Tetragonal Ca2PbO4 from first principles

Ca2PbO4 was built from Ba2ZrO4 (I4/mmm) by replacing Ba by Ca, then replacing Zr by Pb.

We optimised the atoms and lattice with plane-wave HSE06 in VASP, keeping the symmetry. For comparison we relaxed it with r2SCAN (VASP).

Computing times, on virtual CPUs of a shared Intel Xeon server
Method | k-points | One run
HSE06 (VASP) | 4×4×4 | 5.1 min on 16 CPUs
r2SCAN (VASP) | 7×7×7 | 2.7 min on 1 CPU
MGGAC (VASP) | 7×7×7 | 2.6 min on 1 CPU
DD-RSH-CAM (VASP) | 4×4×4 | 3.8 min on 12 CPUs
G0W0@r2SCAN (VASP) | 4×4×4 | 32 min on 16 CPUs
evGW0@r2SCAN (VASP) | 4×4×4 | 16 min on 16 CPUs
RPA@r2SCAN (VASP) | n/a | 62 min on 16 CPUs
G0W0+BSE (VASP) | 6×6×6 | 11 min on 16 CPUs
One run is the wall time to compute the 7-atom cell from scratch, at fixed geometry with those k-points, plus any analysis of its bands, orbitals and charges, which differs between methods. One run of DD-RSH-CAM (VASP) leaves out the run for its permittivity. Semilocal runs correct the energies, forces and stresses of HSE06 (VASP) for a coarse k-mesh, and a single run's time leaves them out. The time of a method with +BSE in its name includes its semilocal bands and screening, but not the run whose gap it borrows. The RPA's time for a cell covers about twenty starts of its program, on the primitive cell and several k-meshes, which count as one run.

A machine-learned potential finds that this structure, once disturbed, distorts and gains at least 185 meV per atom. Spin-orbit coupling is left out of the properties listed below, though the crystal holds Pb. The HSE06 k-mesh is coarse, which can put its gap about 0.05 eV off.

The crystal is tetragonal (I4/mmm). Its primitive cell in JSON:
{"lattice_angstrom": [[-4.1957, 0.0, 0.0], [0.0, 4.1957, 0.0], [2.0978, -2.0978, -5.9801]], "species": ["O", "O", "O", "O", "Pb", "Ca", "Ca"], "fractional": [[0.0, 0.5, 0.0], [0.5, 0.0, 0.0], [0.8243, 0.8243, 0.6486], [0.1757, 0.1757, 0.3514], [0.0, 0.0, 0.0], [0.645, 0.645, 0.2901], [0.355, 0.355, 0.7099]]}

Property | Method and value
Band gap (eV) | HSE06 gives 2.84, r2SCAN gives 1.92
Formation energy (eV/atom) | HSE06 gives −1.939, r2SCAN gives −2.130
Volume per atom (Å³) | HSE06 gives 15.04, r2SCAN gives 15.18
Harmonic-mean electron mass (m_e) | HSE06 gives 0.399, r2SCAN gives 0.433

In HSE06 the gap is indirect; the valence edge is mainly O p; the conduction edge is mainly Pb s and O p. The self-consistent evGW0@r2SCAN in the program VASP gives a band gap of 2.86 eV. The hybrid DD-RSH-CAM in the program VASP disagrees on the band gap, giving 3.79 eV. Local-orbital PBEsol in the program SIESTA disagrees on the band gap, giving 1.12 eV. Excitons were added by the Bethe-Salpeter equation (G0W0+BSE, in VASP), on r2SCAN bands moved rigidly to the gap of G0W0@r2SCAN. The equation's k-mesh and limited bands can put its refractive index 5% off, or 10% near the absorption edge. Too narrow a borrowed gap puts the excitons too low by as much, and an index too high. In G0W0+BSE, the mean refractive index at 589 nm is 2.24.

A sample of this composition has been made, with a cell that fits Pbam (quoted by Jayadevan et al., 2000).

At 0 K, PBEsol in the program VASP finds it unstable, with imaginary vibration at the zone centre (down to 142i cm⁻¹). The RPA's numerical error is about 5 meV per atom in a crystal with a clear gap and 15 in one without, or at times three times that, so it doesn't resolve smaller differences. In RPA@r2SCAN (VASP), at the HSE06 geometry, this crystal's formation energy from the elements is −2.093 eV/atom.